Relaxed structures: MoB

Hydrostatic pressure was applied to MoB. The atoms and the lattice relaxed at each pressure.

MoB (I41/amd), relaxed in r2SCAN+SOC (our DFT code):
{"group": "I4_1/amd", "origin": 2, "cell": {"a": 3.116, "c": 16.962}, "sites": [["B", "8e", 0, 0.25, 0.2197], ["Mo", "8e", 0, 0.25, 0.0719]]}

MoB (I41/amd), relaxed in SCAN+rVV10 (VASP):
{"group": "I4_1/amd", "origin": 2, "cell": {"a": 3.107, "c": 16.956}, "sites": [["B", "8e", 0, 0.25, 0.22], ["Mo", "8e", 0, 0.25, 0.0722]]}

MoB (I41/amd), at 2 GPa, relaxed in r2SCAN (our DFT code):
{"group": "I4_1/amd", "origin": 2, "cell": {"a": 3.109, "c": 16.933}, "sites": [["B", "8e", 0, 0.25, 0.2198], ["Mo", "8e", 0, 0.25, 0.0719]]}

MoB (I41/amd), at 2 GPa, relaxed in PBEsol (VASP):
{"group": "I4_1/amd", "origin": 2, "cell": {"a": 3.098, "c": 16.866}, "sites": [["B", "8e", 0, 0.25, 0.2196], ["Mo", "8e", 0, 0.25, 0.072]]}

MoB (I41/amd), at 2 GPa, relaxed in LDA (our DFT code):
{"group": "I4_1/amd", "origin": 2, "cell": {"a": 3.078, "c": 16.77}, "sites": [["B", "8e", 0, 0.25, 0.2198], ["Mo", "8e", 0, 0.25, 0.072]]}

MoB (I41/amd), at 2 GPa, relaxed in r2SCAN+SOC (our DFT code):
{"group": "I4_1/amd", "origin": 2, "cell": {"a": 3.109, "c": 16.929}, "sites": [["B", "8e", 0, 0.25, 0.2197], ["Mo", "8e", 0, 0.25, 0.0719]]}

MoB (I41/amd), at 2 GPa, relaxed in SCAN+rVV10 (VASP):
{"group": "I4_1/amd", "origin": 2, "cell": {"a": 3.101, "c": 16.923}, "sites": [["B", "8e", 0, 0.25, 0.22], ["Mo", "8e", 0, 0.25, 0.0722]]}

MoB (I41/amd), at 2 GPa, relaxed in HSE06 (our DFT code):
{"group": "I4_1/amd", "origin": 2, "cell": {"a": 3.095, "c": 16.838}, "sites": [["B", "8e", 0, 0.25, 0.2194], ["Mo", "8e", 0, 0.25, 0.0718]]}

MoB (I41/amd), at 4 GPa, relaxed in r2SCAN (our DFT code):
{"group": "I4_1/amd", "origin": 2, "cell": {"a": 3.103, "c": 16.899}, "sites": [["B", "8e", 0, 0.25, 0.2197], ["Mo", "8e", 0, 0.25, 0.072]]}

MoB (I41/amd), at 4 GPa, relaxed in PBEsol (VASP):
{"group": "I4_1/amd", "origin": 2, "cell": {"a": 3.092, "c": 16.833}, "sites": [["B", "8e", 0, 0.25, 0.2195], ["Mo", "8e", 0, 0.25, 0.072]]}

MoB (I41/amd), at 4 GPa, relaxed in LDA (our DFT code):
{"group": "I4_1/amd", "origin": 2, "cell": {"a": 3.073, "c": 16.74}, "sites": [["B", "8e", 0, 0.25, 0.2198], ["Mo", "8e", 0, 0.25, 0.0721]]}

MoB (I41/amd), at 4 GPa, relaxed in r2SCAN+SOC (our DFT code):
{"group": "I4_1/amd", "origin": 2, "cell": {"a": 3.103, "c": 16.895}, "sites": [["B", "8e", 0, 0.25, 0.2197], ["Mo", "8e", 0, 0.25, 0.072]]}

MoB (I41/amd), at 4 GPa, relaxed in SCAN+rVV10 (VASP):
{"group": "I4_1/amd", "origin": 2, "cell": {"a": 3.095, "c": 16.891}, "sites": [["B", "8e", 0, 0.25, 0.22], ["Mo", "8e", 0, 0.25, 0.0723]]}

MoB (I41/amd), at 4 GPa, relaxed in HSE06 (our DFT code):
{"group": "I4_1/amd", "origin": 2, "cell": {"a": 3.089, "c": 16.806}, "sites": [["B", "8e", 0, 0.25, 0.2193], ["Mo", "8e", 0, 0.25, 0.0719]]}

MoB (I41/amd), at 6 GPa, relaxed in r2SCAN (our DFT code):
{"group": "I4_1/amd", "origin": 2, "cell": {"a": 3.097, "c": 16.866}, "sites": [["B", "8e", 0, 0.25, 0.2197], ["Mo", "8e", 0, 0.25, 0.072]]}

MoB (I41/amd), at 6 GPa, relaxed in PBEsol (VASP):
{"group": "I4_1/amd", "origin": 2, "cell": {"a": 3.086, "c": 16.801}, "sites": [["B", "8e", 0, 0.25, 0.2195], ["Mo", "8e", 0, 0.25, 0.0721]]}

MoB (I41/amd), at 6 GPa, relaxed in LDA (our DFT code):
{"group": "I4_1/amd", "origin": 2, "cell": {"a": 3.067, "c": 16.708}, "sites": [["B", "8e", 0, 0.25, 0.2198], ["Mo", "8e", 0, 0.25, 0.0721]]}

MoB (I41/amd), at 6 GPa, relaxed in r2SCAN+SOC (our DFT code):
{"group": "I4_1/amd", "origin": 2, "cell": {"a": 3.097, "c": 16.862}, "sites": [["B", "8e", 0, 0.25, 0.2197], ["Mo", "8e", 0, 0.25, 0.072]]}

MoB (I41/amd), at 6 GPa, relaxed in SCAN+rVV10 (VASP):
{"group": "I4_1/amd", "origin": 2, "cell": {"a": 3.089, "c": 16.861}, "sites": [["B", "8e", 0, 0.25, 0.22], ["Mo", "8e", 0, 0.25, 0.0723]]}

MoB (I41/amd), at 6 GPa, relaxed in HSE06 (our DFT code):
{"group": "I4_1/amd", "origin": 2, "cell": {"a": 3.083, "c": 16.775}, "sites": [["B", "8e", 0, 0.25, 0.2193], ["Mo", "8e", 0, 0.25, 0.0719]]}
